Relaxed structures: MgZrO3

Biaxial strain was applied to MgZrO3 in the (001) plane. Positive strain is tensile. Indices refer to the conventional cell of the ordered crystal (Cm). The atoms and the rest of the lattice relaxed, so that the only stress is the imposed one.

MgZrO3 (Cm), relaxed in r2SCAN (VASP):
{"group": "Cm", "cell": {"a": 15.076, "b": 3.211, "c": 7.703, "beta": 104.0}, "sites": [["Mg", "2a", 0.2199, 0.5, 0.0972], ["Mg", "2a", 0.3412, 0, 0.4899], ["Mg", "2a", 0.3437, 0, 0.8469], ["O", "2a", 0.0706, 0.5, 0.6853], ["O", "2a", 0.0875, 0, 0.3569], ["O", "2a", 0.1516, 0, 0.0102], ["O", "2a", 0.2338, 0, 0.6415], ["O", "2a", 0.2607, 0.5, 0.3609], ["O", "2a", 0.331, 0.5, 0.004], ["O", "2a", 0.3977, 0.5, 0.6861], ["O", "2a", 0.4231, 0, 0.319], ["O", "2a", 0.4854, 0, 0.9965], ["Zr", "2a", 0.0366, 0, 0.8179], ["Zr", "2a", 0.1623, 0.5, 0.4994], ["Zr", "2a", 0.4549, 0.5, 0.1882]]}

MgZrO3 (Cm), -1.2% biaxial strain in the (001) plane, relaxed in r2SCAN (VASP):
{"group": "Cm", "cell": {"a": 14.896, "b": 3.172, "c": 7.773, "beta": 103.59}, "sites": [["Mg", "2a", 0.1569, 0.5, 0.5072], ["Mg", "2a", 0.1579, 0.5, 0.1541], ["Mg", "2a", 0.2798, 0, 0.8978], ["O", "2a", 0.0146, 0.5, 0.0051], ["O", "2a", 0.0766, 0.5, 0.6817], ["O", "2a", 0.1028, 0, 0.3124], ["O", "2a", 0.1697, 0, 0.9961], ["O", "2a", 0.2378, 0, 0.6375], ["O", "2a", 0.2671, 0.5, 0.3586], ["O", "2a", 0.3485, 0.5, 0.9891], ["O", "2a", 0.412, 0.5, 0.6466], ["O", "2a", 0.4301, 0, 0.3167], ["Zr", "2a", 0.0451, 0, 0.8146], ["Zr", "2a", 0.3383, 0, 0.5016], ["Zr", "2a", 0.4629, 0.5, 0.1811]]}

MgZrO3 (Cm), -1.2% biaxial strain in the (001) plane, relaxed in PBE (VASP):
{"group": "Cm", "cell": {"a": 15.013, "b": 3.19, "c": 7.853, "beta": 103.7}, "sites": [["Mg", "2a", 0.1566, 0.5, 0.5079], ["Mg", "2a", 0.1577, 0.5, 0.154], ["Mg", "2a", 0.2798, 0, 0.8976], ["O", "2a", 0.0141, 0.5, 0.0044], ["O", "2a", 0.0771, 0.5, 0.685], ["O", "2a", 0.1021, 0, 0.3125], ["O", "2a", 0.1694, 0, 0.9956], ["O", "2a", 0.2387, 0, 0.6371], ["O", "2a", 0.2676, 0.5, 0.3585], ["O", "2a", 0.3488, 0.5, 0.9893], ["O", "2a", 0.4125, 0.5, 0.6445], ["O", "2a", 0.4299, 0, 0.3151], ["Zr", "2a", 0.0447, 0, 0.8159], ["Zr", "2a", 0.3383, 0, 0.5014], ["Zr", "2a", 0.4625, 0.5, 0.1812]]}

MgZrO3 (Cm), -2.4% biaxial strain in the (001) plane, relaxed in r2SCAN (VASP):
{"group": "Cm", "cell": {"a": 14.715, "b": 3.133, "c": 7.841, "beta": 103.18}, "sites": [["Mg", "2a", 0.1551, 0.5, 0.5042], ["Mg", "2a", 0.1595, 0.5, 0.1549], ["Mg", "2a", 0.2796, 0, 0.8927], ["O", "2a", 0.0145, 0.5, 0.0066], ["O", "2a", 0.0761, 0.5, 0.6821], ["O", "2a", 0.1033, 0, 0.3107], ["O", "2a", 0.1704, 0, 0.9958], ["O", "2a", 0.2362, 0, 0.6358], ["O", "2a", 0.2681, 0.5, 0.3586], ["O", "2a", 0.3484, 0.5, 0.9887], ["O", "2a", 0.4113, 0.5, 0.6507], ["O", "2a", 0.4311, 0, 0.3191], ["Zr", "2a", 0.0451, 0, 0.8172], ["Zr", "2a", 0.339, 0, 0.5029], ["Zr", "2a", 0.4624, 0.5, 0.1802]]}

MgZrO3 (Cm), -2.4% biaxial strain in the (001) plane, relaxed in PBE (VASP):
{"group": "Cm", "cell": {"a": 14.831, "b": 3.151, "c": 7.921, "beta": 103.3}, "sites": [["Mg", "2a", 0.1548, 0.5, 0.5051], ["Mg", "2a", 0.1593, 0.5, 0.155], ["Mg", "2a", 0.2795, 0, 0.8926], ["O", "2a", 0.014, 0.5, 0.006], ["O", "2a", 0.0769, 0.5, 0.6857], ["O", "2a", 0.1026, 0, 0.311], ["O", "2a", 0.1701, 0, 0.9956], ["O", "2a", 0.2372, 0, 0.6354], ["O", "2a", 0.2685, 0.5, 0.3586], ["O", "2a", 0.3488, 0.5, 0.9886], ["O", "2a", 0.412, 0.5, 0.648], ["O", "2a", 0.4306, 0, 0.3171], ["Zr", "2a", 0.0447, 0, 0.8187], ["Zr", "2a", 0.339, 0, 0.5025], ["Zr", "2a", 0.462, 0.5, 0.1802]]}

MgZrO3 (Cm), -3.6% biaxial strain in the (001) plane, relaxed in r2SCAN (VASP):
{"group": "Cm", "cell": {"a": 14.534, "b": 3.095, "c": 7.906, "beta": 102.77}, "sites": [["Mg", "2a", 0.1531, 0.5, 0.501], ["Mg", "2a", 0.1613, 0.5, 0.1554], ["Mg", "2a", 0.2797, 0, 0.8878], ["O", "2a", 0.0144, 0.5, 0.008], ["O", "2a", 0.0752, 0.5, 0.6816], ["O", "2a", 0.104, 0, 0.3086], ["O", "2a", 0.1711, 0, 0.9951], ["O", "2a", 0.2344, 0, 0.634], ["O", "2a", 0.2693, 0.5, 0.3585], ["O", "2a", 0.3482, 0.5, 0.9889], ["O", "2a", 0.4101, 0.5, 0.6555], ["O", "2a", 0.4326, 0, 0.3222], ["Zr", "2a", 0.0451, 0, 0.8195], ["Zr", "2a", 0.3398, 0, 0.5043], ["Zr", "2a", 0.4619, 0.5, 0.1796]]}

MgZrO3 (Cm), -3.6% biaxial strain in the (001) plane, relaxed in PBE (VASP):
{"group": "Cm", "cell": {"a": 14.649, "b": 3.113, "c": 7.987, "beta": 102.9}, "sites": [["Mg", "2a", 0.1528, 0.5, 0.5021], ["Mg", "2a", 0.161, 0.5, 0.1557], ["Mg", "2a", 0.2794, 0, 0.8876], ["O", "2a", 0.0139, 0.5, 0.0076], ["O", "2a", 0.0765, 0.5, 0.6861], ["O", "2a", 0.1032, 0, 0.3091], ["O", "2a", 0.1708, 0, 0.9953], ["O", "2a", 0.2355, 0, 0.6336], ["O", "2a", 0.2696, 0.5, 0.3585], ["O", "2a", 0.3486, 0.5, 0.9883], ["O", "2a", 0.4111, 0.5, 0.6521], ["O", "2a", 0.4319, 0, 0.3199], ["Zr", "2a", 0.0446, 0, 0.8212], ["Zr", "2a", 0.3397, 0, 0.5036], ["Zr", "2a", 0.4614, 0.5, 0.1794]]}

MgZrO3 (Cm), -3.6% biaxial strain in the (001) plane, other dimensions held, relaxed in r2SCAN (VASP):
{"group": "Cm", "cell": {"a": 14.534, "b": 3.095, "c": 7.687, "beta": 103.52}, "sites": [["Mg", "2a", 0.1543, 0.5, 0.501], ["Mg", "2a", 0.1603, 0.5, 0.1529], ["Mg", "2a", 0.2802, 0, 0.8915], ["O", "2a", 0.0142, 0.5, 0.0061], ["O", "2a", 0.0718, 0.5, 0.6716], ["O", "2a", 0.1061, 0, 0.3091], ["O", "2a", 0.1712, 0, 0.9943], ["O", "2a", 0.2336, 0, 0.6346], ["O", "2a", 0.2702, 0.5, 0.3543], ["O", "2a", 0.3472, 0.5, 0.9926], ["O", "2a", 0.4075, 0.5, 0.6622], ["O", "2a", 0.4356, 0, 0.3288], ["Zr", "2a", 0.0451, 0, 0.8143], ["Zr", "2a", 0.3394, 0, 0.5043], ["Zr", "2a", 0.4634, 0.5, 0.1825]]}

MgZrO3 (Cm), -3.6% biaxial strain in the (001) plane, other dimensions held, relaxed in PBE (VASP):
{"group": "Cm", "cell": {"a": 14.649, "b": 3.113, "c": 7.768, "beta": 103.62}, "sites": [["Mg", "2a", 0.1538, 0.5, 0.5021], ["Mg", "2a", 0.1601, 0.5, 0.1529], ["Mg", "2a", 0.28, 0, 0.8912], ["O", "2a", 0.0136, 0.5, 0.006], ["O", "2a", 0.073, 0.5, 0.6762], ["O", "2a", 0.1055, 0, 0.3095], ["O", "2a", 0.1709, 0, 0.9941], ["O", "2a", 0.2346, 0, 0.634], ["O", "2a", 0.2707, 0.5, 0.3537], ["O", "2a", 0.3478, 0.5, 0.992], ["O", "2a", 0.4082, 0.5, 0.6587], ["O", "2a", 0.4354, 0, 0.3274], ["Zr", "2a", 0.0444, 0, 0.8162], ["Zr", "2a", 0.3391, 0, 0.5034], ["Zr", "2a", 0.463, 0.5, 0.1827]]}
